Relaxed structures: Si2N2O

One point defect at a time was put into Si2N2O: O vacancy; Si interstitial; H interstitial. The perfect cell has 40 atoms. Its lattice was held, and the atoms relaxed.

A neutral O vacancy in Si2N2O (Cmc21), 40-atom cell, relaxed in PBEsol:
39
Lattice="0 5.5177 4.8651 0 -5.5177 4.8651 8.9209 0 0" pbc="T T T"
O 0 0.962 1.022
Si 1.606 0.798 1.311
Si 7.315 0.798 1.311
N 2.593 -2.055 2.993
N 6.328 -2.055 2.993
N 1.935 0.69 3
N 6.986 0.69 3
O 4.46 1.608 3.428
O 4.46 -3.972 3.532
O 0 -1.206 3.473
Si 1.582 -0.844 3.733
Si 7.339 -0.844 3.733
Si 2.888 1.931 3.74
Si 6.033 1.931 3.74
Si 2.886 -3.59 3.754
Si 6.035 -3.59 3.754
N 2.469 -3.421 5.423
N 6.452 -3.421 5.423
N 1.936 -0.666 5.42
N 6.985 -0.666 5.42
N 2.593 2.082 5.436
N 6.328 2.082 5.436
N 2.163 4.845 5.425
N 6.758 4.845 5.425
O 4.46 -1.604 5.93
O 0 1.217 5.907
Si 2.872 -1.911 6.175
Si 6.049 -1.911 6.175
Si 1.582 0.865 6.174
Si 7.339 0.865 6.174
Si 3.14 3.586 6.191
Si 5.781 3.586 6.191
N 2.497 -2.071 7.853
N 6.424 -2.071 7.853
N 1.934 0.693 7.86
N 6.987 0.693 7.86
O 0 -1.147 8.55
Si 1.605 -0.826 8.651
Si 7.316 -0.826 8.651

A neutral Si interstitial in Si2N2O (Cmc21), 40-atom cell, relaxed in PBEsol:
41
Lattice="0 5.5177 4.8651 0 -5.5177 4.8651 8.9209 0 0" pbc="T T T"
N 6.953 -0.691 0.65
O 8.848 1.169 1.223
Si 1.519 0.867 1.29
Si 7.268 0.839 1.402
N 2.367 -2.055 2.922
N 1.967 0.714 2.939
N 6.502 -2.139 3.087
N 6.844 0.686 3.061
N 6.35 3.466 3.063
Si 8.413 -3.279 3.204
O 8.86 -1.005 3.364
O 4.34 -3.831 3.483
O 4.401 1.657 3.458
Si 2.743 -3.55 3.69
Si 1.538 -0.763 3.7
Si 2.838 1.983 3.697
Si 5.957 1.956 3.803
Si 5.891 -3.611 3.878
Si 7.306 -0.743 3.88
N 1.994 -0.668 5.343
N 2.424 -3.409 5.374
O 0.039 0.953 5.385
N 2.494 2.135 5.374
N 1.929 4.892 5.355
N 6.274 -3.453 5.547
N 6.978 -0.63 5.548
N 6.324 2.084 5.466
O 4.439 -1.566 5.932
Si 1.544 0.847 6.028
Si 2.862 -1.91 6.128
Si 2.841 3.641 6.143
O 4.441 3.975 6.074
Si 6.011 -1.874 6.25
Si 7.491 1.017 6.234
Si 6.019 3.58 6.251
N 1.859 0.71 7.74
N 2.44 -2.036 7.797
N 6.811 0.67 7.955
O 8.846 -1.083 8.357
Si 1.515 -0.795 8.551
Si 7.268 -0.825 8.691

A neutral H interstitial in Si2N2O (Cmc21), 40-atom cell, spin-polarized, relaxed in PBEsol:
41
Lattice="0 5.5177 4.8651 0 -5.5177 4.8651 8.9209 0 0" pbc="T T T"
O 0.038 1.09 1.067
Si 1.616 0.757 1.316
Si 7.382 0.757 1.316
N 2.548 -2.149 2.996
N 6.45 -2.149 2.996
N 2.009 0.6 2.989
N 6.988 0.6 2.988
N 2.546 3.37 2.996
N 6.452 3.37 2.996
O 0.038 -1.226 3.493
O 4.499 1.531 3.499
H 0.039 2.006 3.735
Si 2.925 -3.66 3.753
Si 6.073 -3.66 3.753
Si 1.617 -0.905 3.751
Si 7.381 -0.905 3.751
Si 2.921 1.856 3.751
Si 6.076 1.856 3.751
N 2.549 -3.514 5.43
N 6.449 -3.514 5.43
N 1.986 -0.756 5.429
N 7.011 -0.756 5.429
N 2.549 2.001 5.43
N 6.449 2.001 5.43
N 1.985 4.758 5.428
N 7.013 4.758 5.428
O 4.499 -1.665 5.93
O 4.499 3.852 5.929
O 0.038 1.088 5.976
Si 2.922 -1.999 6.184
Si 6.076 -1.999 6.184
Si 1.619 0.758 6.19
Si 7.378 0.758 6.19
Si 2.922 3.517 6.183
Si 6.075 3.517 6.183
N 2.008 0.61 7.862
N 6.99 0.61 7.862
O 0.038 -1.178 8.339
O 4.499 1.529 8.366
Si 1.62 -0.898 8.614
Si 7.378 -0.898 8.614
